Crystal record: AgSbS2 (R3m)

AgSbS2 was derived from AgCrS2 (R3m) by replacing Cr by Sb.

How was it computed?
Structure relaxed by PBE in the program VASP. Also run on that structure: the hybrid PBE0 (VASP). Relaxed separately: the machine-learned potential PET-OMat-S.

Computing times, on virtual CPUs of a shared server
Method | k-points | One run
PBE (VASP) | 9×9×9 | 66 s on 1 CPU
r2SCAN (VASP) | 9×9×9 | 2.6 min on 1 CPU
PBE0 (VASP) | 5×5×5 | 4.7 min on 4 CPUs
PET-OMat-S | n/a | under 1 s on 1 CPU
One run is the wall time to compute the 4-atom cell from scratch, at fixed geometry with those k-points, plus any analysis of its bands, orbitals and charges, which differs between methods.

A machine-learned potential finds that this structure, once disturbed, distorts and gains at least 35 meV per atom. The PBE0 k-mesh misses a band edge, which was reached by a step of 0.11 eV along the PBE bands. The formation energy's elemental references include the S8 molecule.

Where are the atoms?
The crystal is trigonal (R3m). Its primitive cell in POSCAR format:
AgSbS2
1.0
-3.949 0 0
1.9745 -3.4199 0
1.9745 1.14 7.1342
S Sb Ag
2 1 1
Direct
0.4969 0.7484 0.2453
0.5275 0.2638 0.7913
0.0001 0.0001 0.0002
0.2983 0.1491 0.4474

Ag has 4 S at 2.45 to 2.70 and 1 Sb at 3.19 Å.

What is known of its stability?
At 0 K, PBE finds a vibration that is very soft or unstable, though PBE in the program GPAW finds no imaginary vibration at the zone centre.

What does the calculation predict?
Property | Method and value
Band gap (eV) | PBE gives 0.40, PBE0 gives 1.62
Formation energy (eV/atom) | PBE gives −0.128, PET-OMat-S gives −0.135
Volume per atom (Å³) | PBE gives 24.09, PET-OMat-S gives 24.19
Bulk modulus (GPa) | PBE gives 56, PET-OMat-S gives 54
Harmonic-mean electron mass (m_e) | PBE gives 0.173
Harmonic-mean hole mass (m_e) | PBE gives 0.65

In PBE the gap is indirect; the valence edge is mainly S p; the conduction edge is mainly Sb p and S s.

What has been measured?
A sample of this composition has been made, with a cell that fits Fm-3m (Razmara et al., 2011).